Relaxed structures: CuWO4

In CuWO4, one Cu atom in 4 was replaced by Hf or Re. All runs used one cell of 24 atoms, in which the atoms and the lattice relaxed.

Hf substituting for Cu in CuWO4 (P-1), 1 in 4, spin-polarized, not the ground state, relaxed in r2SCAN:
24
Lattice="-4.5575 4.9564 0.2263 4.9264 4.9019 -0.3662 4.3741 -0.0968 -6.0945" pbc="T T T"
O 8.062 5.146 -5.721
O 6.03 7.013 -5.694
O 5.79 2.044 -5.541
O 3.253 5.129 -5.498
W 6.949 3.599 -5.265
W 2.202 3.625 -5.045
Cu 4.725 6.088 -4.288
O 5.864 4.415 -4.117
Hf -0.016 6.114 -3.966
O 3.613 7.764 -4.017
O 3.441 2.864 -3.925
O 1.112 4.413 -3.796
O 3.629 5.363 -2.404
O 1.231 6.887 -2.388
O 1.124 1.954 -2.205
Cu 4.756 3.726 -2.175
O -1.052 5.381 -2.226
Cu 0.033 3.597 -1.878
W 2.494 6.147 -1.286
W -2.168 6.151 -0.994
O 1.538 4.632 -0.748
O -1.295 2.757 -0.56
O -1.152 7.677 -0.617
O -3.249 4.651 -0.458

Hf substituting for Cu in CuWO4 (P-1), 1 in 4, spin-polarized, not the ground state, relaxed in PBEsol:
24
Lattice="-4.5352 4.9527 0.2263 4.892 4.8888 -0.366 4.3496 -0.1008 -6.0684" pbc="T T T"
O 8.008 5.14 -5.703
O 5.986 6.975 -5.66
O 5.755 2.023 -5.524
O 3.234 5.139 -5.465
W 6.904 3.586 -5.253
W 2.186 3.617 -5.033
Cu 4.692 6.073 -4.255
O 5.815 4.403 -4.096
O 3.596 7.748 -3.996
O 3.428 2.864 -3.899
Hf -0.02 6.105 -3.934
O 1.094 4.397 -3.77
O 3.617 5.347 -2.395
O 1.217 6.881 -2.371
O 1.1 1.952 -2.196
Cu 4.726 3.709 -2.197
O -1.049 5.368 -2.211
Cu 0.022 3.596 -1.899
W 2.479 6.13 -1.267
W -2.163 6.147 -0.974
O 1.511 4.606 -0.753
O -1.278 2.768 -0.562
O -1.14 7.682 -0.623
O -3.245 4.631 -0.46

Re substituting for Cu in CuWO4 (P-1), 1 in 4, spin-polarized, not the ground state, relaxed in r2SCAN:
24
Lattice="-4.5141 4.989 0.2208 4.811 4.8753 -0.3544 4.2951 -0.1261 -6.0503" pbc="T T T"
O 7.92 5.146 -5.641
O 5.849 6.971 -5.65
O 5.646 1.961 -5.463
O 3.185 5.118 -5.464
W 6.806 3.558 -5.213
W 2.135 3.613 -5.014
Cu 4.602 6.062 -4.238
O 5.713 4.36 -4.059
O 3.518 7.766 -3.965
O 3.374 2.783 -3.938
O 1.038 4.467 -3.807
Re -0.053 6.12 -3.827
O 3.546 5.337 -2.398
O 1.169 6.864 -2.392
O 1.074 1.957 -2.203
Cu 4.636 3.671 -2.18
O -1.083 5.41 -2.235
Cu 0.016 3.627 -1.893
W 2.444 6.138 -1.259
W -2.207 6.169 -0.97
O 1.486 4.614 -0.729
O -1.289 2.799 -0.585
O -1.187 7.703 -0.602
O -3.233 4.643 -0.481

Re substituting for Cu in CuWO4 (P-1), 1 in 4, spin-polarized, not the ground state, relaxed in PBEsol (doubtful):
24
Lattice="-4.4972 5.0198 0.2223 4.7507 4.867 -0.3547 4.2637 -0.1444 -6.0053" pbc="T T T"
O 7.837 5.153 -5.592
O 5.756 6.944 -5.597
O 5.592 1.914 -5.414
O 3.162 5.139 -5.414
W 6.736 3.537 -5.172
W 2.104 3.612 -5.002
Cu 4.543 6.057 -4.175
O 5.627 4.3 -4
O 3.35 2.742 -3.938
O 3.486 7.819 -3.908
O 1 4.508 -3.81
Re -0.074 6.135 -3.775
O 3.496 5.339 -2.396
O 1.13 6.85 -2.388
O 1.053 1.951 -2.203
Cu 4.575 3.635 -2.174
O -1.094 5.455 -2.232
Cu 0.008 3.659 -1.889
W 2.409 6.134 -1.226
W -2.218 6.201 -0.936
O 1.435 4.593 -0.729
O -1.282 2.828 -0.591
O -1.191 7.752 -0.603
O -3.233 4.649 -0.489
